Relaxed structures: HfSnO4

One point defect at a time was put into HfSnO4: O vacancy (next to 2 Hf and 1 Sn); Sn vacancy; Sn-on-Hf antisite. The perfect cell has 24 atoms. Its lattice was held, and the atoms relaxed.

A neutral Sn-on-Hf antisite in HfSnO4 (Cmmm), 24-atom cell, relaxed in PBEsol (VASP):
{"group": "Immm", "cell": {"a": 6.774, "b": 6.825, "c": 12.779}, "sites": [["Hf", "2b", 0, 0.5, 0.5], ["Hf", "4j", 0, 0.5, 0.2507], ["O", "4g", 0, 0.1943, 0], ["O", "4h", 0, 0.1961, 0.5], ["O", "8l", 0, 0.195, 0.2505], ["O", "8m", 0.194, 0.5, 0.3748], ["O", "8m", 0.1945, 0.5, 0.1251], ["Sn", "2d", 0, 0.5, 0], ["Sn", "4i", 0, 0, 0.1257], ["Sn", "4i", 0, 0, 0.3758]]}
